Relaxed structures: AlN

In AlN, one Al atom in 36 was replaced by Ru or Bi. All runs used one cell of 72 atoms, in which the atoms and the lattice relaxed.

Ru substituting for Al in AlN (P63mc), 1 in 36, spin-polarized, relaxed in r2SCAN:
{"group": "P3m1", "cell": {"a": 9.356, "c": 9.945}, "sites": [["Al", "1a", 0, 0, 0.5033], ["Al", "1b", "1/3", "2/3", 0.0002], ["Al", "1b", "1/3", "2/3", 0.5016], ["Al", "1c", "2/3", "1/3", 0.0006], ["Al", "1c", "2/3", "1/3", 0.5014], ["Al", "3d", 0.1106, 0.5553, 0.7511], ["Al", "3d", 0.1109, 0.2217, 0.2499], ["Al", "3d", 0.1118, 0.5559, 0.2514], ["Al", "3d", 0.1139, 0.2279, 0.7494], ["Al", "3d", 0.4443, 0.2222, 0.7506], ["Al", "3d", 0.4448, 0.2224, 0.2514], ["Al", "6e", 0.3339, 0.0004, 0.5], ["Al", "6e", 0.3368, 0.0008, 0.0029], ["N", "1a", 0, 0, 0.1926], ["N", "1a", 0, 0, 0.7008], ["N", "1b", "1/3", "2/3", 0.1917], ["N", "1b", "1/3", "2/3", 0.6928], ["N", "1c", "2/3", "1/3", 0.1917], ["N", "1c", "2/3", "1/3", 0.6925], ["N", "3d", 0.1106, 0.2212, 0.4429], ["N", "3d", 0.1107, 0.5554, 0.942], ["N", "3d", 0.1117, 0.5558, 0.442], ["N", "3d", 0.1221, 0.2441, 0.9384], ["N", "3d", 0.4444, 0.2222, 0.9422], ["N", "3d", 0.445, 0.2225, 0.4419], ["N", "6e", 0.3339, 0.0002, 0.1934], ["N", "6e", 0.3347, 0.0008, 0.6904], ["Ru", "1a", 0, 0, 0.9811]]}

Ru substituting for Al in AlN (P63mc), 1 in 36, spin-polarized, relaxed in PBEsol:
{"group": "P3m1", "cell": {"a": 9.375, "c": 9.942}, "sites": [["Al", "1a", 0, 0, 0.5038], ["Al", "1b", "1/3", "2/3", 0.0002], ["Al", "1b", "1/3", "2/3", 0.5018], ["Al", "1c", "2/3", "1/3", 0.0004], ["Al", "1c", "2/3", "1/3", 0.5016], ["Al", "3d", 0.1104, 0.2207, 0.2484], ["Al", "3d", 0.1105, 0.5553, 0.751], ["Al", "3d", 0.1119, 0.5559, 0.2515], ["Al", "3d", 0.1141, 0.2281, 0.7498], ["Al", "3d", 0.4442, 0.2221, 0.7505], ["Al", "3d", 0.445, 0.2225, 0.2515], ["Al", "6e", 0.3337, 0.0003, 0.4996], ["Al", "6e", 0.3369, 0.0011, 0.0034], ["N", "1a", 0, 0, 0.1869], ["N", "1a", 0, 0, 0.7023], ["N", "1b", "1/3", "2/3", 0.1919], ["N", "1b", "1/3", "2/3", 0.6933], ["N", "1c", "2/3", "1/3", 0.1919], ["N", "1c", "2/3", "1/3", 0.693], ["N", "3d", 0.1103, 0.2205, 0.4424], ["N", "3d", 0.1107, 0.5553, 0.9423], ["N", "3d", 0.1118, 0.5559, 0.4424], ["N", "3d", 0.1216, 0.2433, 0.9394], ["N", "3d", 0.4444, 0.2222, 0.9425], ["N", "3d", 0.4451, 0.2226, 0.4423], ["N", "6e", 0.3341, 0.0004, 0.194], ["N", "6e", 0.3345, 0.0007, 0.6906], ["Ru", "1a", 0, 0, 0.9748]]}

Ru substituting for Al in AlN (P63mc), 1 in 36, spin-polarized, relaxed in r2SCAN+rVV10:
{"group": "P3m1", "cell": {"a": 9.346, "c": 9.93}, "sites": [["Al", "1a", 0, 0, 0.5035], ["Al", "1b", "1/3", "2/3", 0.0002], ["Al", "1b", "1/3", "2/3", 0.5016], ["Al", "1c", "2/3", "1/3", 0.0005], ["Al", "1c", "2/3", "1/3", 0.5014], ["Al", "3d", 0.1106, 0.5553, 0.7511], ["Al", "3d", 0.1108, 0.2215, 0.2497], ["Al", "3d", 0.1118, 0.5559, 0.2514], ["Al", "3d", 0.114, 0.228, 0.7494], ["Al", "3d", 0.4443, 0.2221, 0.7506], ["Al", "3d", 0.4448, 0.2224, 0.2514], ["Al", "6e", 0.3339, 0.0004, 0.4999], ["Al", "6e", 0.3368, 0.0008, 0.003], ["N", "1a", 0, 0, 0.1918], ["N", "1a", 0, 0, 0.7013], ["N", "1b", "1/3", "2/3", 0.1917], ["N", "1b", "1/3", "2/3", 0.6929], ["N", "1c", "2/3", "1/3", 0.1917], ["N", "1c", "2/3", "1/3", 0.6926], ["N", "3d", 0.1105, 0.2211, 0.4429], ["N", "3d", 0.1107, 0.5554, 0.9421], ["N", "3d", 0.1117, 0.5559, 0.4421], ["N", "3d", 0.1222, 0.2444, 0.9384], ["N", "3d", 0.4444, 0.2222, 0.9423], ["N", "3d", 0.445, 0.2225, 0.442], ["N", "6e", 0.3339, 0.0002, 0.1935], ["N", "6e", 0.3347, 0.0008, 0.6904], ["Ru", "1a", 0, 0, 0.9798]]}

Bi substituting for Al in AlN (P63mc), 1 in 36, relaxed in r2SCAN:
{"group": "P3m1", "cell": {"a": 9.374, "c": 10.049}, "sites": [["Al", "1a", 0, 0, 0.4864], ["Al", "1b", "1/3", "2/3", 0.0001], ["Al", "1b", "1/3", "2/3", 0.4998], ["Al", "1c", "2/3", "1/3", 0.0007], ["Al", "1c", "2/3", "1/3", 0.5], ["Al", "3d", 0.111, 0.5555, 0.7511], ["Al", "3d", 0.1114, 0.5557, 0.2499], ["Al", "3d", 0.1129, 0.2258, 0.739], ["Al", "3d", 0.1143, 0.2285, 0.2648], ["Al", "3d", 0.4437, 0.2219, 0.2499], ["Al", "3d", 0.4453, 0.2226, 0.7505], ["Al", "6e", 0.0014, 0.3382, 0.9993], ["Al", "6e", 0.3375, 0.0012, 0.5024], ["Bi", "1a", 0, 0, 0.0103], ["N", "1a", 0, 0, 0.2547], ["N", "1a", 0, 0, 0.6878], ["N", "1b", "1/3", "2/3", 0.1904], ["N", "1b", "1/3", "2/3", 0.6908], ["N", "1c", "2/3", "1/3", 0.1905], ["N", "1c", "2/3", "1/3", 0.691], ["N", "3d", 0.1113, 0.5556, 0.4394], ["N", "3d", 0.1119, 0.556, 0.9411], ["N", "3d", 0.1163, 0.2326, 0.4521], ["N", "3d", 0.1257, 0.2514, 0.9256], ["N", "3d", 0.4439, 0.2219, 0.9418], ["N", "3d", 0.4447, 0.2224, 0.4397], ["N", "6e", 0.0011, 0.3322, 0.1906], ["N", "6e", 0.338, 0.0026, 0.6899]]}

Bi substituting for Al in AlN (P63mc), 1 in 36, relaxed in PBEsol:
{"group": "P3m1", "cell": {"a": 9.393, "c": 10.055}, "sites": [["Al", "1a", 0, 0, 0.4873], ["Al", "1b", "1/3", "2/3", 0], ["Al", "1b", "1/3", "2/3", 0.4998], ["Al", "1c", "2/3", "1/3", 0.0006], ["Al", "1c", "2/3", "1/3", 0.5], ["Al", "3d", 0.111, 0.5555, 0.7512], ["Al", "3d", 0.1114, 0.5557, 0.2497], ["Al", "3d", 0.1129, 0.2258, 0.7387], ["Al", "3d", 0.1144, 0.2288, 0.2644], ["Al", "3d", 0.4438, 0.2219, 0.2497], ["Al", "3d", 0.4453, 0.2226, 0.7506], ["Al", "6e", 0.0013, 0.3381, 0.9993], ["Al", "6e", 0.3376, 0.0013, 0.5022], ["Bi", "1a", 0, 0, 0.0104], ["N", "1a", 0, 0, 0.2533], ["N", "1a", 0, 0, 0.6877], ["N", "1b", "1/3", "2/3", 0.1904], ["N", "1b", "1/3", "2/3", 0.6909], ["N", "1c", "2/3", "1/3", 0.1906], ["N", "1c", "2/3", "1/3", 0.6911], ["N", "3d", 0.1113, 0.5557, 0.4394], ["N", "3d", 0.1119, 0.556, 0.9414], ["N", "3d", 0.1161, 0.2321, 0.4522], ["N", "3d", 0.1259, 0.2519, 0.9256], ["N", "3d", 0.4439, 0.222, 0.942], ["N", "3d", 0.4448, 0.2224, 0.4397], ["N", "6e", 0.0011, 0.3322, 0.1907], ["N", "6e", 0.3381, 0.0027, 0.69]]}

Bi substituting for Al in AlN (P63mc), 1 in 36, relaxed in r2SCAN+rVV10:
{"group": "P3m1", "cell": {"a": 9.363, "c": 10.035}, "sites": [["Al", "1a", 0, 0, 0.4858], ["Al", "1b", "1/3", "2/3", 0.0001], ["Al", "1b", "1/3", "2/3", 0.4998], ["Al", "1c", "2/3", "1/3", 0.0007], ["Al", "1c", "2/3", "1/3", 0.5], ["Al", "3d", 0.111, 0.5555, 0.7512], ["Al", "3d", 0.1114, 0.5557, 0.2499], ["Al", "3d", 0.1128, 0.2257, 0.7387], ["Al", "3d", 0.1143, 0.2287, 0.2648], ["Al", "3d", 0.4437, 0.2218, 0.2498], ["Al", "3d", 0.4453, 0.2226, 0.7506], ["Al", "6e", 0.0014, 0.3381, 0.9992], ["Al", "6e", 0.3376, 0.0012, 0.5024], ["Bi", "1a", 0, 0, 0.0106], ["N", "1a", 0, 0, 0.2556], ["N", "1a", 0, 0, 0.6876], ["N", "1b", "1/3", "2/3", 0.1904], ["N", "1b", "1/3", "2/3", 0.6908], ["N", "1c", "2/3", "1/3", 0.1905], ["N", "1c", "2/3", "1/3", 0.691], ["N", "3d", 0.1112, 0.5556, 0.4393], ["N", "3d", 0.1119, 0.556, 0.9412], ["N", "3d", 0.1164, 0.2328, 0.4522], ["N", "3d", 0.1256, 0.2511, 0.9256], ["N", "3d", 0.4439, 0.2219, 0.9418], ["N", "3d", 0.4447, 0.2224, 0.4397], ["N", "6e", 0.0011, 0.3321, 0.1905], ["N", "6e", 0.338, 0.0027, 0.69]]}
